Relaxed structures: TaNbC2

The amount of Sb in TaNbC2 was varied, by putting it in place of one Nb atom in cells of 32 and 16 atoms. In each cell the atoms and the lattice relaxed.

Sb substituting for Nb in TaNbC2 (P-3m1), 12.5% Sb, relaxed in r2SCAN (VASP):
{"group": "P3m1", "cell": {"a": 7.404, "c": 8.947}, "sites": [["C", "1a", 0, 0, 0.2254], ["C", "1a", 0, 0, 0.7158], ["C", "1b", "1/3", "2/3", 0.4701], ["C", "1b", "1/3", "2/3", 0.9727], ["C", "3d", 0.33, 0.165, 0.4701], ["C", "3d", 0.3357, 0.1679, 0.9732], ["C", "3d", 0.5001, 0.0001, 0.223], ["C", "3d", 0.5003, 0.0005, 0.7195], ["Nb", "1b", "1/3", "2/3", 0.7231], ["Nb", "3d", 0.3361, 0.168, 0.7137], ["Nb", "3d", 0.501, 0.002, 0.971], ["Sb", "1a", 0, 0, 0.9679], ["Ta", "1a", 0, 0, 0.4725], ["Ta", "1b", "1/3", "2/3", 0.2195], ["Ta", "3d", 0.0004, 0.5002, 0.4716], ["Ta", "3d", 0.3356, 0.1678, 0.2287]]}

Sb substituting for Nb in TaNbC2 (P-3m1), 12.5% Sb, relaxed in PBE (VASP):
{"group": "P3m1", "cell": {"a": 7.43, "c": 8.956}, "sites": [["C", "1a", 0, 0, 0.2258], ["C", "1a", 0, 0, 0.7154], ["C", "1b", "1/3", "2/3", 0.4703], ["C", "1b", "1/3", "2/3", 0.9724], ["C", "3d", 0.0002, 0.5001, 0.2227], ["C", "3d", 0.3301, 0.165, 0.4704], ["C", "3d", 0.3389, 0.1694, 0.973], ["C", "3d", 0.5001, 0.0003, 0.7198], ["Nb", "1b", "1/3", "2/3", 0.7228], ["Nb", "3d", 0.3363, 0.1682, 0.7141], ["Nb", "3d", 0.5009, 0.0018, 0.9708], ["Sb", "1a", 0, 0, 0.968], ["Ta", "1a", 0, 0, 0.4725], ["Ta", "1b", "1/3", "2/3", 0.2197], ["Ta", "3d", 0.0002, 0.5001, 0.4717], ["Ta", "3d", 0.3359, 0.168, 0.2284]]}

Sb substituting for Nb in TaNbC2 (P-3m1), 25% Sb, relaxed in r2SCAN (VASP):
16
Lattice="1.8595 -3.2207 0 1.8595 3.2207 0 0 0 18.099" pbc="T T T"
C 1.859 -1.074 1.938
Ta 1.859 1.074 1.98
C 1.859 1.074 4.134
Ta 1.859 -1.074 4.153
Nb 1.859 1.074 6.258
C 1.859 -1.074 6.403
Sb 1.859 -1.074 8.738
C 1.859 1.074 8.843
C 1.859 -1.074 11.178
Ta 1.859 1.074 11.306
C 1.859 1.074 13.417
Ta 1.859 -1.074 13.454
C 1.859 -1.074 15.639
Nb 1.859 1.074 15.605
Nb 1.859 -1.074 17.83
C 1.859 1.074 17.852

Sb substituting for Nb in TaNbC2 (P-3m1), 25% Sb, relaxed in PBE (VASP):
16
Lattice="1.8659 -3.2319 0 1.8659 3.2319 0 0 0 18.1361" pbc="T T T"
C 1.866 -1.077 1.937
Ta 1.866 1.077 1.977
C 1.866 1.077 4.14
Ta 1.866 -1.077 4.157
Nb 1.866 1.077 6.268
C 1.866 -1.077 6.405
Sb 1.866 -1.077 8.754
C 1.866 1.077 8.862
C 1.866 -1.077 11.21
Ta 1.866 1.077 11.332
Ta 1.866 -1.077 13.485
C 1.866 1.077 13.454
Nb 1.866 1.077 15.644
C 1.866 -1.077 15.676
Nb 1.866 -1.077 17.867
C 1.866 1.077 17.885
